Relaxed structures: Hf3Zr4Sn

One point defect at a time was put into Hf3Zr4Sn: Hf-on-Zr antisite (next to 5 Hf, 1 Sn and 6 Zr); Hf vacancy (site 3 of 3); Zr-on-Hf antisite (site 3 of 3). The perfect cell has 32 atoms. Its lattice was held, and the atoms relaxed.

A neutral Hf-on-Zr antisite (next to 5 Hf, 1 Sn and 6 Zr) in Hf3Zr4Sn (Pmm2), 32-atom cell, relaxed in PBE (Quantum ESPRESSO):
32
Lattice="-6.4645 0 -5.542 6.4645 0 -5.542 0 -10.2129 0" pbc="T T T"
Hf 0.014 -5.099 -10.173
Hf 0.004 -0.005 -10.187
Zr -3.233 -7.677 -8.293
Zr -0.001 -7.682 -8.302
Zr 3.233 -7.682 -8.302
Zr -3.234 -2.532 -8.282
Zr 0.006 -2.535 -8.309
Zr 3.226 -2.535 -8.309
Hf -1.605 -5.108 -7.461
Hf 1.616 -5.11 -7.444
Sn -1.614 -0.001 -7.36
Sn 1.616 -0.001 -7.359
Zr -4.848 -7.616 -5.529
Zr -1.615 -7.606 -5.527
Zr 1.616 -7.614 -5.528
Zr 4.848 -7.606 -5.527
Hf -4.848 -2.598 -5.529
Zr -1.625 -2.61 -5.529
Zr 1.616 -2.6 -5.526
Zr 4.857 -2.61 -5.529
Hf -3.246 -5.099 -4.631
Hf 0.003 -5.106 -4.621
Hf 3.229 -5.106 -4.621
Hf -3.236 -0.005 -4.645
Hf -0.003 -0.003 -4.633
Hf 3.236 -0.003 -4.633
Zr 0.001 -7.677 -2.751
Zr 0.002 -2.532 -2.74
Hf -1.627 -5.108 -1.919
Hf 1.616 -5.092 -1.895
Sn 1.616 -10.209 -1.824
Sn -1.619 -0.001 -1.818

A neutral Hf vacancy (site 3 of 3) in Hf3Zr4Sn (Pmm2), 32-atom cell, relaxed in PBE (Quantum ESPRESSO):
{"group": "Amm2", "cell": {"a": 10.213, "b": 12.929, "c": 11.084}, "sites": [["Hf", "2b", 0.5, 0, 0.2993], ["Hf", "4d", 0, 0.1217, 0.5473], ["Hf", "4d", 0, 0.1255, 0.0407], ["Hf", "4e", 0.5, 0.1223, 0.0401], ["Hf", "4e", 0.5, 0.1317, 0.5402], ["Hf", "4e", 0.5, 0.2458, 0.2898], ["Sn", "2a", 0, 0, 0.2894], ["Sn", "2a", 0, 0, 0.7899], ["Sn", "4d", 0, 0.25, 0.7912], ["Zr", "4c", 0.2548, 0, 0.1244], ["Zr", "4c", 0.2642, 0, 0.6274], ["Zr", "8f", 0.2472, 0.1258, 0.377], ["Zr", "8f", 0.2508, 0.1243, 0.8717], ["Zr", "8f", 0.2528, 0.2482, 0.1235]]}

A neutral Zr-on-Hf antisite (site 3 of 3) in Hf3Zr4Sn (Pmm2), 32-atom cell, relaxed in PBE (Quantum ESPRESSO):
{"group": "Amm2", "cell": {"a": 10.213, "b": 12.929, "c": 11.084}, "sites": [["Hf", "2b", 0.5, 0, 0.2975], ["Hf", "4d", 0, 0.1249, 0.5432], ["Hf", "4d", 0, 0.125, 0.0435], ["Hf", "4e", 0.5, 0.1252, 0.5417], ["Hf", "4e", 0.5, 0.1259, 0.0431], ["Hf", "4e", 0.5, 0.2491, 0.2973], ["Sn", "2a", 0, 0, 0.2887], ["Sn", "2a", 0, 0, 0.7891], ["Sn", "4d", 0, 0.2499, 0.289], ["Zr", "2b", 0.5, 0, 0.798], ["Zr", "4c", 0.2544, 0, 0.6233], ["Zr", "4c", 0.2555, 0, 0.1232], ["Zr", "8f", 0.2474, 0.1256, 0.8741], ["Zr", "8f", 0.248, 0.1248, 0.3733], ["Zr", "8f", 0.2549, 0.2494, 0.6238]]}
